Relaxed structures: Ti3WAl2

In Ti3WAl2, every Al atom was replaced by Cu, Zn or Ru. Each began in the structure of Ti3WAl2, and the atoms and the lattice relaxed within its symmetry.

Ti3WAl2 (P4/mmm), relaxed in vdW-DF3-opt2 (Quantum ESPRESSO):
{"group": "P4/mmm", "cell": {"a": 3.224, "c": 9.212}, "sites": [["Al", "2h", 0.5, 0.5, 0.1744], ["Ti", "1a", 0, 0, 0], ["Ti", "2g", 0, 0, 0.3431], ["W", "1d", 0.5, 0.5, 0.5]]}

Ti3WAl2 (P4/mmm), relaxed in BLYP (VASP):
{"group": "P4/mmm", "cell": {"a": 3.28, "c": 9.356}, "sites": [["Al", "2h", 0.5, 0.5, 0.1742], ["Ti", "1a", 0, 0, 0], ["Ti", "2g", 0, 0, 0.3435], ["W", "1d", 0.5, 0.5, 0.5]]}

Ti3WAl2 (P4/mmm), relaxed in r2SCAN+SOC (our DFT code):
{"group": "P4/mmm", "cell": {"a": 3.233, "c": 9.233}, "sites": [["Al", "2h", 0.5, 0.5, 0.1745], ["Ti", "1a", 0, 0, 0], ["Ti", "2g", 0, 0, 0.3425], ["W", "1d", 0.5, 0.5, 0.5]]}

Ti3WAl2 (P4/mmm), relaxed in HISS (our DFT code):
{"group": "P4/mmm", "cell": {"a": 3.226, "c": 9.147}, "sites": [["Al", "2h", 0.5, 0.5, 0.1747], ["Ti", "1a", 0, 0, 0], ["Ti", "2g", 0, 0, 0.3412], ["W", "1d", 0.5, 0.5, 0.5]]}

Ti3WCu2 (P4/mmm), relaxed in BLYP (VASP):
{"group": "P4/mmm", "cell": {"a": 3.207, "c": 9.23}, "sites": [["Cu", "2h", 0.5, 0.5, 0.1605], ["Ti", "1a", 0, 0, 0], ["Ti", "2g", 0, 0, 0.3373], ["W", "1d", 0.5, 0.5, 0.5]]}

Ti3WCu2 (P4/mmm), relaxed in r2SCAN+SOC (our DFT code):
{"group": "P4/mmm", "cell": {"a": 3.146, "c": 9.03}, "sites": [["Cu", "2h", 0.5, 0.5, 0.1605], ["Ti", "1a", 0, 0, 0], ["Ti", "2g", 0, 0, 0.3336], ["W", "1d", 0.5, 0.5, 0.5]]}

Ti3WCu2 (P4/mmm), relaxed in HISS (our DFT code):
{"group": "P4/mmm", "cell": {"a": 3.13, "c": 9.198}, "sites": [["Cu", "2h", 0.5, 0.5, 0.1623], ["Ti", "1a", 0, 0, 0], ["Ti", "2g", 0, 0, 0.3365], ["W", "1d", 0.5, 0.5, 0.5]]}

Ti3WZn2 (P4/mmm), relaxed in BLYP (VASP):
{"group": "P4/mmm", "cell": {"a": 3.252, "c": 9.374}, "sites": [["Ti", "1a", 0, 0, 0], ["Ti", "2g", 0, 0, 0.3417], ["W", "1d", 0.5, 0.5, 0.5], ["Zn", "2h", 0.5, 0.5, 0.167]]}

Ti3WZn2 (P4/mmm), relaxed in r2SCAN+SOC (our DFT code):
{"group": "P4/mmm", "cell": {"a": 3.183, "c": 9.25}, "sites": [["Ti", "1a", 0, 0, 0], ["Ti", "2g", 0, 0, 0.339], ["W", "1d", 0.5, 0.5, 0.5], ["Zn", "2h", 0.5, 0.5, 0.1683]]}

Ti3WZn2 (P4/mmm), relaxed in HISS (our DFT code):
{"group": "P4/mmm", "cell": {"a": 3.161, "c": 9.392}, "sites": [["Ti", "1a", 0, 0, 0], ["Ti", "2g", 0, 0, 0.341], ["W", "1d", 0.5, 0.5, 0.5], ["Zn", "2h", 0.5, 0.5, 0.1697]]}

Ti3WRu2 (P4/mmm), relaxed in vdW-DF3-opt2 (Quantum ESPRESSO):
{"group": "P4/mmm", "cell": {"a": 3.073, "c": 9.392}, "sites": [["Ru", "2h", 0.5, 0.5, 0.1619], ["Ti", "1a", 0, 0, 0], ["Ti", "2g", 0, 0, 0.3262], ["W", "1d", 0.5, 0.5, 0.5]]}

Ti3WRu2 (P4/mmm), relaxed in BLYP (VASP):
{"group": "P4/mmm", "cell": {"a": 3.133, "c": 9.566}, "sites": [["Ru", "2h", 0.5, 0.5, 0.1617], ["Ti", "1a", 0, 0, 0], ["Ti", "2g", 0, 0, 0.3273], ["W", "1d", 0.5, 0.5, 0.5]]}

Ti3WRu2 (P4/mmm), relaxed in r2SCAN+SOC (our DFT code):
{"group": "P4/mmm", "cell": {"a": 3.08, "c": 9.425}, "sites": [["Ru", "2h", 0.5, 0.5, 0.1616], ["Ti", "1a", 0, 0, 0], ["Ti", "2g", 0, 0, 0.3254], ["W", "1d", 0.5, 0.5, 0.5]]}

Ti3WRu2 (P4/mmm), relaxed in HSE06 (our DFT code):
{"group": "P4/mmm", "cell": {"a": 3.066, "c": 9.436}, "sites": [["Ru", "2h", 0.5, 0.5, 0.1607], ["Ti", "1a", 0, 0, 0], ["Ti", "2g", 0, 0, 0.3238], ["W", "1d", 0.5, 0.5, 0.5]]}

Ti3WRu2 (P4/mmm), relaxed in HISS (our DFT code):
{"group": "P4/mmm", "cell": {"a": 3.06, "c": 9.42}, "sites": [["Ru", "2h", 0.5, 0.5, 0.1605], ["Ti", "1a", 0, 0, 0], ["Ti", "2g", 0, 0, 0.3229], ["W", "1d", 0.5, 0.5, 0.5]]}

Ti3WZn2 (P4/mmm), held on the lattice of Ti3WAl2, relaxed in r2SCAN (our DFT code):
{"group": "P4/mmm", "cell": {"a": 3.235, "c": 9.233}, "sites": [["Ti", "1a", 0, 0, 0], ["Ti", "2g", 0, 0, 0.3402], ["W", "1d", 0.5, 0.5, 0.5], ["Zn", "2h", 0.5, 0.5, 0.1684]]}

Ti3WZn2 (P4/mmm), held on the lattice of Ti3WAl2, relaxed in PBEsol (our DFT code):
{"group": "P4/mmm", "cell": {"a": 3.21, "c": 9.198}, "sites": [["Ti", "1a", 0, 0, 0], ["Ti", "2g", 0, 0, 0.3402], ["W", "1d", 0.5, 0.5, 0.5], ["Zn", "2h", 0.5, 0.5, 0.168]]}

Ti3WZn2 (P4/mmm), held on the lattice of Ti3WAl2, relaxed in BLYP (VASP):
{"group": "P4/mmm", "cell": {"a": 3.28, "c": 9.357}, "sites": [["Ti", "1a", 0, 0, 0], ["Ti", "2g", 0, 0, 0.3423], ["W", "1d", 0.5, 0.5, 0.5], ["Zn", "2h", 0.5, 0.5, 0.167]]}

Ti3WZn2 (P4/mmm), held on the lattice of Ti3WAl2, relaxed in r2SCAN+SOC (our DFT code):
{"group": "P4/mmm", "cell": {"a": 3.233, "c": 9.233}, "sites": [["Ti", "1a", 0, 0, 0], ["Ti", "2g", 0, 0, 0.3398], ["W", "1d", 0.5, 0.5, 0.5], ["Zn", "2h", 0.5, 0.5, 0.1685]]}

Ti3WZn2 (P4/mmm), held on the lattice of Ti3WAl2, relaxed in HSE06 (our DFT code):
{"group": "P4/mmm", "cell": {"a": 3.231, "c": 9.2}, "sites": [["Ti", "1a", 0, 0, 0], ["Ti", "2g", 0, 0, 0.3414], ["W", "1d", 0.5, 0.5, 0.5], ["Zn", "2h", 0.5, 0.5, 0.1682]]}

Ti3WZn2 (P4/mmm), held on the lattice of Ti3WAl2, relaxed in HISS (our DFT code):
{"group": "P4/mmm", "cell": {"a": 3.227, "c": 9.148}, "sites": [["Ti", "1a", 0, 0, 0], ["Ti", "2g", 0, 0, 0.3407], ["W", "1d", 0.5, 0.5, 0.5], ["Zn", "2h", 0.5, 0.5, 0.1689]]}
